Relaxed structures: Ag2ZnSiO4

In Ag2ZnSiO4, one Si atom in 4 was replaced by B, Ga or Sb. All runs used one cell of 32 atoms, in which the atoms and the lattice relaxed.

B substituting for Si in Ag2ZnSiO4 (I-4), 1 in 4, relaxed in r2SCAN (VASP):
{"group": "I-4", "cell": {"a": 6.948, "c": 16.585}, "sites": [["Ag", "4e", 0, 0, 0.2356], ["Ag", "4f", 0, 0.5, 0.5107], ["Ag", "8g", 0.2407, 0.747, 0.62], ["B", "2b", 0, 0, 0.5], ["O", "8g", 0.023, 0.6922, 0.3062], ["O", "8g", 0.0267, 0.1744, 0.5507], ["O", "8g", 0.037, 0.1909, 0.0561], ["O", "8g", 0.0477, 0.686, 0.8073], ["Si", "2a", 0, 0, 0], ["Si", "2c", 0, 0.5, 0.25], ["Si", "2d", 0, 0.5, 0.75], ["Zn", "8g", 0.2315, 0.7594, 0.3789]]}

B substituting for Si in Ag2ZnSiO4 (I-4), 1 in 4, relaxed in PBEsol (VASP):
{"group": "I-4", "cell": {"a": 6.835, "c": 16.891}, "sites": [["Ag", "4e", 0, 0, 0.2304], ["Ag", "4f", 0, 0.5, 0.5149], ["Ag", "8g", 0.2398, 0.259, 0.8785], ["B", "2b", 0, 0, 0.5], ["O", "8g", 0.0161, 0.697, 0.3058], ["O", "8g", 0.0236, 0.1768, 0.5504], ["O", "8g", 0.035, 0.1962, 0.0552], ["O", "8g", 0.0534, 0.6886, 0.8066], ["Si", "2a", 0, 0, 0], ["Si", "2c", 0, 0.5, 0.25], ["Si", "2d", 0, 0.5, 0.75], ["Zn", "8g", 0.225, 0.7583, 0.3795]]}

Ga substituting for Si in Ag2ZnSiO4 (I-4), 1 in 4, relaxed in r2SCAN (VASP):
{"group": "I-4", "cell": {"a": 7.083, "c": 16.729}, "sites": [["Ag", "4e", 0, 0, 0.2535], ["Ag", "4f", 0, 0.5, 0.5138], ["Ag", "8g", 0.241, 0.2507, 0.3758], ["Ga", "2b", 0, 0, 0.5], ["O", "8g", 0.0269, 0.6911, 0.8043], ["O", "8g", 0.03, 0.188, 0.0562], ["O", "8g", 0.0357, 0.2116, 0.562], ["O", "8g", 0.0397, 0.6855, 0.306], ["Si", "2a", 0, 0, 0], ["Si", "2c", 0, 0.5, 0.25], ["Si", "2d", 0, 0.5, 0.75], ["Zn", "8g", 0.241, 0.7571, 0.8727]]}

Ga substituting for Si in Ag2ZnSiO4 (I-4), 1 in 4, relaxed in PBEsol (VASP):
{"group": "I-4", "cell": {"a": 7.005, "c": 16.917}, "sites": [["Ag", "4e", 0, 0, 0.2509], ["Ag", "4f", 0, 0.5, 0.5213], ["Ag", "8g", 0.2452, 0.2485, 0.3756], ["Ga", "2b", 0, 0, 0.5], ["O", "8g", 0.0252, 0.1927, 0.0557], ["O", "8g", 0.0297, 0.694, 0.804], ["O", "8g", 0.0335, 0.6894, 0.3061], ["O", "8g", 0.0372, 0.2115, 0.5623], ["Si", "2a", 0, 0, 0], ["Si", "2c", 0, 0.5, 0.25], ["Si", "2d", 0, 0.5, 0.75], ["Zn", "8g", 0.238, 0.2442, 0.127]]}

Sb substituting for Si in Ag2ZnSiO4 (I-4), 1 in 4, relaxed in r2SCAN (VASP):
{"group": "I-4", "cell": {"a": 7.133, "c": 16.931}, "sites": [["Ag", "4e", 0, 0, 0.2596], ["Ag", "4f", 0, 0.5, 0.0118], ["Ag", "8g", 0.237, 0.7391, 0.1284], ["O", "8g", 0.0177, 0.6911, 0.8035], ["O", "8g", 0.0351, 0.2173, 0.5654], ["O", "8g", 0.0372, 0.1837, 0.0562], ["O", "8g", 0.0495, 0.683, 0.3051], ["Sb", "2b", 0, 0, 0.5], ["Si", "2a", 0, 0, 0], ["Si", "2c", 0, 0.5, 0.25], ["Si", "2d", 0, 0.5, 0.75], ["Zn", "8g", 0.2291, 0.7597, 0.8692]]}

Sb substituting for Si in Ag2ZnSiO4 (I-4), 1 in 4, relaxed in PBEsol (VASP):
{"group": "I-4", "cell": {"a": 7.04, "c": 17.119}, "sites": [["Ag", "4e", 0, 0, 0.2627], ["Ag", "4f", 0, 0.5, 0.0168], ["Ag", "8g", 0.2313, 0.2576, 0.3717], ["O", "8g", 0.0113, 0.6951, 0.8035], ["O", "8g", 0.0326, 0.1866, 0.0567], ["O", "8g", 0.0344, 0.2254, 0.564], ["O", "8g", 0.0523, 0.6857, 0.3048], ["Sb", "2b", 0, 0, 0.5], ["Si", "2a", 0, 0, 0], ["Si", "2c", 0, 0.5, 0.25], ["Si", "2d", 0, 0.5, 0.75], ["Zn", "8g", 0.2248, 0.7593, 0.8697]]}
